K6NiBi3Sb2 (Pmmn)

The starting structure is that of K6ZnBi5 (Pmmn), with Zn replaced by Ni, and the Bi on one of its sites replaced by Sb.

VASP relaxed the atoms and the lattice in PBE, with PBE PAW potentials (K_sv, Ni_pv, Sb, Bi), a 520 eV cutoff, Gaussian smearing of 0.1 eV and 5×2×2 k-points along the computed cell's own vectors. The spins are collinear and spin–orbit coupling is left out, so no moment has an orbital part. An atom's moment is the part within a sphere round it, so the atoms' moments needn't add up to the cell's.

Computing times, on virtual CPUs of a shared server
Method | k-points | Work | Runs | Total CPU time
PBE (VASP) | 5×2×2 | 1 cell of 24 atoms, relaxed | 4 | 6.1 h
A total includes any relaxation, mostly from another method's geometry, and further runs for band edges, spin states, other properties or references, whose cells and meshes can differ.

The PBE formation energy is against the pure elements, each relaxed by the same method, and has no fitted corrections. In a test on known compounds, such values lay typically 0.05 eV per atom from measured enthalpies, and over 0.18 in one case of ten. It doesn't show whether the crystal is stable against other compounds.

The crystal is orthorhombic, Pmmn (No. 59, origin choice 1), with a = 5.539 Å, b = 14.718 Å, c = 11.817 Å. These and the sites are of the conventional cell, and the computed one has 24 atoms.

Element | Site | Position | Spin moment in PBE (μB)
K | 4e | 0, 0.1362, 0.0447 | 0.00
K | 4e | 0, 0.2665, 0.6887 | 0.00
K | 2a | 0, 0, 0.3921 | 0.00
K | 2a | 0, 0, 0.7486 | 0.00
Ni | 2b | 0, 1/2, 0.0429 | 0.00
Sb | 4e | 0, 0.3646, 0.1660 | 0.00
Bi | 4e | 0, 0.3974, 0.4157 | 0.00
Bi | 2b | 1/2, 0, 0.1728 | 0.00

Net spin moment of the 24-atom cell: PBE gives 0.02 μB
Formation energy: PBE gives −0.324 eV/atom
Volume: PBE gives 40.14 Å³ per atom

In PBE the state given has no atom with a moment of 0.1 μB or more, and no gap or one of under 0.1 eV. Its spins started with sizes of 1.5 μB on Ni. The crystal was first relaxed from a start with parallel spins, and one other pattern of signs was then tried at that geometry. That ended with much the same moments as the first. An order that wasn't tried may lie lower. The relaxation kept the symmetry of the atoms and their starting spins. Any distortions of under 0.02 Å were then averaged out.